SrAsNO2 (P4/mmm)

SrAsNO2 was built from SrSbNO2 (I4/mcm; itself made from SrTaNO2 by substitution) by replacing Sb by As.

Structure relaxed by PBEsol in the program VASP. Relaxed separately: the machine-learned potential MACE-MPA-0.

Computing times, on virtual CPUs of a shared server
Method | k-points | One run
PBEsol (VASP) | 8×8×8 | 3.3 min on 1 CPU
r2SCAN (VASP) | 8×8×8 | 5.5 min on 2 CPUs
MACE-MPA-0 | n/a | under 1 s on 1 CPU
One run is the wall time to compute the 10-atom cell from scratch, at fixed geometry with those k-points, plus any analysis of its bands, orbitals and charges, which differs between methods.

A machine-learned potential finds that this structure, once disturbed, distorts and gains at least 219 meV per atom. The density of states is a broadened average over interpolated bands, and can be 20% or more from the value at the Fermi level itself.

The crystal is tetragonal (P4/mmm). Its 10-atom cell in JSON:
{"lattice_angstrom": [[-2.7709, 2.7709, 3.7221], [2.7709, -2.7709, 3.7221], [2.7709, 2.7709, -3.7221]], "species": ["N", "N", "O", "O", "O", "O", "Sr", "Sr", "As", "As"], "fractional": [[0.75, 0.75, 0.0], [0.25, 0.25, 0.0], [0.75, 0.25, 0.0], [0.25, 0.25, 0.5], [0.25, 0.75, 0.0], [0.75, 0.75, 0.5], [0.75, 0.25, 0.5], [0.25, 0.75, 0.5], [0.5, 0.5, 0.0], [0.0, 0.0, 0.0]]}

Property | Method and value
Formation energy (eV/atom) | PBEsol gives −1.244, MACE-MPA-0 gives −1.184
Volume per atom (Å³) | PBEsol gives 11.43, MACE-MPA-0 gives 11.90
Bulk modulus (GPa) | MACE-MPA-0 gives 141
Density of states within 0.4 eV of E_F (states/eV per atom) | PBEsol gives 0.24

It has no band gap in PBEsol, and the states at the Fermi level are mainly N p and O p. Local-orbital LDA in the program SIESTA disagrees on the formation energy, giving −1.603 eV/atom.

At 0 K, MACE-MPA-0 finds it unstable, with imaginary vibration at the zone centre (down to 177i cm⁻¹).